Relaxed structures: SrAuZn3

In SrAuZn3, a fraction x of the Zn atoms was replaced by Si. Every composition used one cell of 10 atoms with 6 of these sites, and the atoms and the lattice relaxed.

SrAuZn3 (Fmm2), relaxed in PBEsol (our DFT code):
{"group": "Fmm2", "cell": {"a": 6.014, "b": 6.029, "c": 11.087}, "sites": [["Au", "4a", 0, 0, 0.6127], ["Sr", "4a", 0, 0, 0.9995], ["Zn", "4a", 0, 0, 0.3792], ["Zn", "8b", 0.25, 0.25, 0.2519]]}

SrAuZn3 (Fmm2), relaxed in optPBE-vdW (VASP):
{"group": "Fmm2", "cell": {"a": 6.17, "b": 6.175, "c": 11.364}, "sites": [["Au", "4a", 0, 0, 0.6113], ["Sr", "4a", 0, 0, 0.0006], ["Zn", "4a", 0, 0, 0.3789], ["Zn", "8b", 0.25, 0.25, 0.2522]]}

SrAuZn3 (Fmm2), relaxed in LDA (VASP):
{"group": "Fmm2", "cell": {"a": 5.932, "b": 5.946, "c": 10.977}, "sites": [["Au", "4a", 0, 0, 0.6125], ["Sr", "4a", 0, 0, 0.999], ["Zn", "4a", 0, 0, 0.3788], ["Zn", "8b", 0.25, 0.25, 0.2525]]}

SrAuZn3 (Fmm2), relaxed in r2SCAN (our DFT code):
{"group": "Fmm2", "cell": {"a": 6.087, "b": 6.091, "c": 11.12}, "sites": [["Au", "4a", 0, 0, 0.6135], ["Sr", "4a", 0, 0, 0.9999], ["Zn", "4a", 0, 0, 0.3777], ["Zn", "8b", 0.25, 0.25, 0.2521]]}

SrAuZn3 (started in Fmm2), relaxed in HSE12+SOC (our DFT code):
{"group": "I4mm", "cell": {"a": 4.35, "c": 11.284}, "sites": [["Au", "2a", 0, 0, 0.6135], ["Sr", "2a", 0, 0, 0.0006], ["Zn", "2a", 0, 0, 0.3814], ["Zn", "4b", 0, 0.5, 0.2499]]}

SrAuZn3 (Fmm2), relaxed in HSE06 (our DFT code):
{"group": "Fmm2", "cell": {"a": 6.141, "b": 6.168, "c": 11.32}, "sites": [["Au", "4a", 0, 0, 0.613], ["Sr", "4a", 0, 0, 0.0003], ["Zn", "4a", 0, 0, 0.3808], ["Zn", "8b", 0.25, 0.25, 0.2505]]}

SrAuZn3 (Fmm2), relaxed in vdW-DF (SIESTA):
{"group": "Fmm2", "cell": {"a": 6.14, "b": 6.175, "c": 11.736}, "sites": [["Au", "4a", 0, 0, 0.6089], ["Sr", "4a", 0, 0, 0.9999], ["Zn", "4a", 0, 0, 0.379], ["Zn", "8b", 0.25, 0.25, 0.2537]]}

SrAuZn2Si (Fmm2), relaxed in PBEsol (our DFT code):
{"group": "Fmm2", "cell": {"a": 5.969, "b": 6.013, "c": 10.809}, "sites": [["Au", "4a", 0, 0, 0.3908], ["Si", "4a", 0, 0, 0.62], ["Sr", "4a", 0, 0, 0.0041], ["Zn", "8b", 0.25, 0.25, 0.2449]]}

SrAuZn2Si (Fmm2), relaxed in LDA (VASP):
{"group": "Fmm2", "cell": {"a": 5.916, "b": 5.959, "c": 10.692}, "sites": [["Au", "4a", 0, 0, 0.3903], ["Si", "4a", 0, 0, 0.6205], ["Sr", "4a", 0, 0, 0.0042], ["Zn", "8b", 0.25, 0.25, 0.2449]]}

SrAuZn2Si (Fmm2), relaxed in r2SCAN (our DFT code):
{"group": "Fmm2", "cell": {"a": 6.013, "b": 6.055, "c": 10.919}, "sites": [["Au", "4a", 0, 0, 0.3908], ["Si", "4a", 0, 0, 0.621], ["Sr", "4a", 0, 0, 0.0031], ["Zn", "8b", 0.25, 0.25, 0.2449]]}

SrAuZn2Si (Fmm2), relaxed in HSE12+SOC (our DFT code):
{"group": "Fmm2", "cell": {"a": 6.032, "b": 6.057, "c": 11.041}, "sites": [["Au", "4a", 0, 0, 0.3924], ["Si", "4a", 0, 0, 0.6185], ["Sr", "4a", 0, 0, 0.0049], ["Zn", "8b", 0.25, 0.25, 0.2445]]}

SrAuZn2Si (Fmm2), relaxed in vdW-DF (SIESTA):
{"group": "Fmm2", "cell": {"a": 6.134, "b": 6.155, "c": 11.32}, "sites": [["Au", "4a", 0, 0, 0.3916], ["Si", "4a", 0, 0, 0.6202], ["Sr", "4a", 0, 0, 0.0031], ["Zn", "8b", 0.25, 0.25, 0.2449]]}

Sr2Au2Zn3Si3 (C2), unstable to distortion according to a learned potential, relaxed in optPBE-vdW (VASP):
{"group": "C2", "cell": {"a": 6.208, "b": 10.832, "c": 6.182, "beta": 90.43}, "sites": [["Au", "4c", 0.2418, 0.1287, 0.7428], ["Si", "2a", 0, 0.0023, 0], ["Si", "2b", 0, 0.5026, 0.5], ["Si", "2b", 0, 0.9963, 0.5], ["Sr", "4c", 0.2476, 0.7545, 0.7505], ["Zn", "2a", 0, 0.499, 0], ["Zn", "4c", 0.2471, 0.8715, 0.2522]]}

Sr2Au2Zn3Si3 (C2), unstable to distortion according to a learned potential, relaxed in LDA (VASP):
{"group": "C2", "cell": {"a": 6.01, "b": 10.545, "c": 5.981, "beta": 90.25}, "sites": [["Au", "4c", 0.2424, 0.1282, 0.7432], ["Si", "2a", 0, 0.0015, 0], ["Si", "2b", 0, 0.5017, 0.5], ["Si", "2b", 0, 0.996, 0.5], ["Sr", "4c", 0.2473, 0.7566, 0.7505], ["Zn", "2a", 0, 0.4995, 0], ["Zn", "4c", 0.2484, 0.8706, 0.2508]]}

Sr2Au2Zn3Si3 (C2), unstable to distortion according to a learned potential, relaxed in r2SCAN (our DFT code):
{"group": "C2", "cell": {"a": 6.113, "b": 10.698, "c": 6.09, "beta": 90.32}, "sites": [["Au", "4c", 0.2421, 0.6272, 0.243], ["Si", "2a", 0, 0.0022, 0], ["Si", "2a", 0, 0.4965, 0], ["Si", "2b", 0, 0.5021, 0.5], ["Sr", "4c", 0.2477, 0.2556, 0.2501], ["Zn", "2b", 0, 0.0003, 0.5], ["Zn", "4c", 0.2471, 0.3715, 0.7515]]}

Sr2Au2Zn3Si3 (C2), unstable to distortion according to a learned potential, relaxed in HSE12+SOC (our DFT code):
{"group": "C2", "cell": {"a": 6.141, "b": 10.734, "c": 6.096, "beta": 90.2}, "sites": [["Au", "4c", 0.2391, 0.6251, 0.2411], ["Si", "2a", 0, 0.0039, 0], ["Si", "2a", 0, 0.497, 0], ["Si", "2b", 0, 0.5033, 0.5], ["Sr", "4c", 0.2475, 0.2565, 0.2489], ["Zn", "2b", 0, 0.005, 0.5], ["Zn", "4c", 0.246, 0.3685, 0.7513]]}

Sr2Au2Zn3Si3 (C2), unstable to distortion according to a learned potential, relaxed in HSE06 (our DFT code):
{"group": "C2", "cell": {"a": 6.14, "b": 10.783, "c": 6.11, "beta": 90.29}, "sites": [["Au", "4c", 0.2397, 0.1265, 0.7415], ["Si", "2a", 0, 0.0027, 0], ["Si", "2b", 0, 0.5033, 0.5], ["Si", "2b", 0, 0.9967, 0.5], ["Sr", "4c", 0.2474, 0.7559, 0.7492], ["Zn", "2a", 0, 0.5034, 0], ["Zn", "4c", 0.2463, 0.8694, 0.2517]]}

Sr2Au2Zn3Si3 (C2), unstable to distortion according to a learned potential, relaxed in vdW-DF (SIESTA):
{"group": "C2", "cell": {"a": 6.316, "b": 11.018, "c": 6.269, "beta": 90.54}, "sites": [["Au", "4c", 0.2434, 0.6314, 0.2443], ["Si", "2a", 0, 0.0018, 0], ["Si", "2a", 0, 0.4957, 0], ["Si", "2b", 0, 0.5017, 0.5], ["Sr", "4c", 0.2471, 0.2524, 0.25], ["Zn", "2b", 0, 0.9978, 0.5], ["Zn", "4c", 0.2482, 0.3725, 0.751]]}

Sr2Au2ZnSi5 (Amm2), relaxed in LDA (VASP):
{"group": "Amm2", "cell": {"a": 6.169, "b": 6.094, "c": 10.033}, "sites": [["Au", "2a", 0, 0, 0.6206], ["Au", "2b", 0.5, 0, 0.1328], ["Si", "2a", 0, 0, 0.3732], ["Si", "8f", 0.2479, 0.2482, 0.7496], ["Sr", "2a", 0, 0, 0.9941], ["Sr", "2b", 0.5, 0, 0.4921], ["Zn", "2b", 0.5, 0, 0.8793]]}

Sr2Au2ZnSi5 (Amm2), relaxed in HSE12+SOC (our DFT code):
{"group": "Amm2", "cell": {"a": 6.258, "b": 6.173, "c": 10.173}, "sites": [["Au", "2a", 0, 0, 0.6223], ["Au", "2b", 0.5, 0, 0.1363], ["Si", "2a", 0, 0, 0.3752], ["Si", "8f", 0.2404, 0.2447, 0.2484], ["Sr", "2a", 0, 0, 0.9907], ["Sr", "2b", 0.5, 0, 0.493], ["Zn", "2b", 0.5, 0, 0.8792]]}

Sr2Au2ZnSi5 (Amm2), relaxed in vdW-DF (SIESTA):
{"group": "Amm2", "cell": {"a": 6.46, "b": 6.417, "c": 10.37}, "sites": [["Au", "2a", 0, 0, 0.6187], ["Au", "2b", 0.5, 0, 0.132], ["Si", "2a", 0, 0, 0.3702], ["Si", "8f", 0.2414, 0.2453, 0.2504], ["Sr", "2a", 0, 0, 0.9944], ["Sr", "2b", 0.5, 0, 0.4984], ["Zn", "2b", 0.5, 0, 0.8748]]}

SrAuSi3 (Fmm2), relaxed in PBEsol (our DFT code):
{"group": "Fmm2", "cell": {"a": 6.202, "b": 6.23, "c": 9.84}, "sites": [["Au", "4a", 0, 0, 0.3727], ["Si", "4a", 0, 0, 0.6258], ["Si", "8b", 0.25, 0.25, 0.2495], ["Sr", "4a", 0, 0, 0.0073]]}

SrAuSi3 (Fmm2), relaxed in optPBE-vdW (VASP):
{"group": "Fmm2", "cell": {"a": 6.313, "b": 6.337, "c": 10.029}, "sites": [["Au", "4a", 0, 0, 0.3736], ["Si", "4a", 0, 0, 0.6273], ["Si", "8b", 0.25, 0.25, 0.2492], ["Sr", "4a", 0, 0, 0.0054]]}

SrAuSi3 (Fmm2), relaxed in LDA (VASP):
{"group": "Fmm2", "cell": {"a": 6.172, "b": 6.202, "c": 9.775}, "sites": [["Au", "4a", 0, 0, 0.3726], ["Si", "4a", 0, 0, 0.6255], ["Si", "8b", 0.25, 0.25, 0.2496], ["Sr", "4a", 0, 0, 0.0074]]}

SrAuSi3 (Fmm2), relaxed in r2SCAN (our DFT code):
{"group": "Fmm2", "cell": {"a": 6.237, "b": 6.268, "c": 9.931}, "sites": [["Au", "4a", 0, 0, 0.3722], ["Si", "4a", 0, 0, 0.6264], ["Si", "8b", 0.25, 0.25, 0.2497], ["Sr", "4a", 0, 0, 0.0067]]}

SrAuSi3 (Fmm2), relaxed in HSE12+SOC (our DFT code):
{"group": "Fmm2", "cell": {"a": 6.195, "b": 6.229, "c": 9.947}, "sites": [["Au", "4a", 0, 0, 0.3721], ["Si", "4a", 0, 0, 0.6246], ["Si", "8b", 0.25, 0.25, 0.2499], ["Sr", "4a", 0, 0, 0.0084]]}

SrAuSi3 (Fmm2), relaxed in HSE06 (our DFT code):
{"group": "Fmm2", "cell": {"a": 6.213, "b": 6.243, "c": 9.979}, "sites": [["Au", "4a", 0, 0, 0.3728], ["Si", "4a", 0, 0, 0.6252], ["Si", "8b", 0.25, 0.25, 0.2495], ["Sr", "4a", 0, 0, 0.0078]]}

SrAuSi3 (Fmm2), relaxed in vdW-DF (SIESTA):
{"group": "Fmm2", "cell": {"a": 6.395, "b": 6.414, "c": 10.226}, "sites": [["Au", "4a", 0, 0, 0.376], ["Si", "4a", 0, 0, 0.6282], ["Si", "8b", 0.25, 0.25, 0.2484], ["Sr", "4a", 0, 0, 0.0038]]}
